Relaxed structures: TiB2

Hydrostatic pressure was applied to TiB2. The atoms and the lattice relaxed at each pressure.

TiB2 (P6/mmm), at 2.5 GPa, relaxed in PBEsol (VASP):
{"group": "P6/mmm", "cell": {"a": 3.011, "c": 3.174}, "sites": [["B", "2d", "1/3", "2/3", 0.5], ["Ti", "1a", 0, 0, 0]]}

TiB2 (P6/mmm), at 2.5 GPa, relaxed in PBE (ABINIT):
{"group": "P6/mmm", "cell": {"a": 3.026, "c": 3.214}, "sites": [["B", "2d", "1/3", "2/3", 0.5], ["Ti", "1a", 0, 0, 0]]}

TiB2 (P6/mmm), at 2.5 GPa, relaxed in MS2 (VASP):
{"group": "P6/mmm", "cell": {"a": 3.004, "c": 3.226}, "sites": [["B", "2d", "1/3", "2/3", 0.5], ["Ti", "1a", 0, 0, 0]]}

TiB2 (P6/mmm), at 2.5 GPa, relaxed in LDA (CP2K):
{"group": "P6/mmm", "cell": {"a": 2.983, "c": 3.146}, "sites": [["B", "2d", "1/3", "2/3", 0.5], ["Ti", "1a", 0, 0, 0]]}

TiB2 (P6/mmm), at 5 GPa, relaxed in PBEsol (VASP):
{"group": "P6/mmm", "cell": {"a": 3.003, "c": 3.162}, "sites": [["B", "2d", "1/3", "2/3", 0.5], ["Ti", "1a", 0, 0, 0]]}

TiB2 (P6/mmm), at 5 GPa, relaxed in PBE (ABINIT):
{"group": "P6/mmm", "cell": {"a": 3.018, "c": 3.201}, "sites": [["B", "2d", "1/3", "2/3", 0.5], ["Ti", "1a", 0, 0, 0]]}

TiB2 (P6/mmm), at 5 GPa, relaxed in MS2 (VASP):
{"group": "P6/mmm", "cell": {"a": 2.996, "c": 3.213}, "sites": [["B", "2d", "1/3", "2/3", 0.5], ["Ti", "1a", 0, 0, 0]]}

TiB2 (P6/mmm), at 5 GPa, relaxed in LDA (CP2K):
{"group": "P6/mmm", "cell": {"a": 2.976, "c": 3.135}, "sites": [["B", "2d", "1/3", "2/3", 0.5], ["Ti", "1a", 0, 0, 0]]}

TiB2 (P6/mmm), at 7.5 GPa, relaxed in PBEsol (VASP):
{"group": "P6/mmm", "cell": {"a": 2.995, "c": 3.15}, "sites": [["B", "2d", "1/3", "2/3", 0.5], ["Ti", "1a", 0, 0, 0]]}

TiB2 (P6/mmm), at 7.5 GPa, relaxed in PBE (ABINIT):
{"group": "P6/mmm", "cell": {"a": 3.01, "c": 3.189}, "sites": [["B", "2d", "1/3", "2/3", 0.5], ["Ti", "1a", 0, 0, 0]]}

TiB2 (P6/mmm), at 7.5 GPa, relaxed in MS2 (VASP):
{"group": "P6/mmm", "cell": {"a": 2.989, "c": 3.201}, "sites": [["B", "2d", "1/3", "2/3", 0.5], ["Ti", "1a", 0, 0, 0]]}

TiB2 (P6/mmm), at 7.5 GPa, relaxed in LDA (CP2K):
{"group": "P6/mmm", "cell": {"a": 2.969, "c": 3.125}, "sites": [["B", "2d", "1/3", "2/3", 0.5], ["Ti", "1a", 0, 0, 0]]}
